Monoclinic SnPb3SSe3 from first principles

This crystal was built from SnGe3SSe3 (Pm; itself made from GeSe by substitution) by replacing Ge by Pb.

VASP relaxed the cell in rev-vdW-DF2, with PBE PAW potentials (S, Se, Sn_d, Pb_d), a 500 eV cutoff, Gaussian smearing of 0.1 eV. That geometry also served for the hybrid PBE0 (PySCF), SCAN (VASP) and PBE (GPAW).

Computing times, on virtual CPUs of a shared server
Method | k-points | One run
rev-vdW-DF2 (VASP) | 7×8×3 | not given
PBE (GPAW) | 7×8×3 | 5.3 min on 2 CPUs
SCAN (VASP) | 7×8×3 | not given
PBE0 (PySCF) | 4×5×2 | not given
One run is the wall time to compute the 8-atom cell from scratch, at fixed geometry with those k-points, plus any analysis of its bands, orbitals and charges, which differs between methods.

An atom moved by 1.1 Å as the cell relaxed, so its bonds may not be those that it was built with. The relaxed crystal lies within 0.1 Å of the higher symmetry P4mm. In a test of crystals so near a higher symmetry, about one in twenty had stopped over 1 meV per atom short of its minimum. Spin-orbit coupling is left out of the properties listed below, though the crystal holds Pb. The formation energy's elemental references include the S8 molecule.

The crystal is monoclinic (Pm). Its primitive cell in extended XYZ format, in Å:
8
Lattice="4.3037 0 -0.0043 0 4.3031 0 -0.0071 0 12.2058" pbc="T T T"
S 1.079 2.152 10.554
Pb 1.067 2.152 1.539
Pb 3.19 0 10.675
Pb 3.223 0 4.608
Se 3.228 0 1.488
Se 3.259 0 7.634
Se 1.08 2.152 4.541
Sn 1.059 2.152 7.767

Sn has 1 S at 2.79 and 5 Se at 3.01 to 3.23 Å.

Band gap (eV): PBE0 gives 0.70, SCAN gives 0.07, PBE gives 0.00
Formation energy (eV/atom): rev-vdW-DF2 gives −0.562
Volume per atom (Å³): rev-vdW-DF2 gives 28.26

The hybrid HSE06@PBE in the program GPAW has no result, as it needs a gap in the underlying bands, and they have none.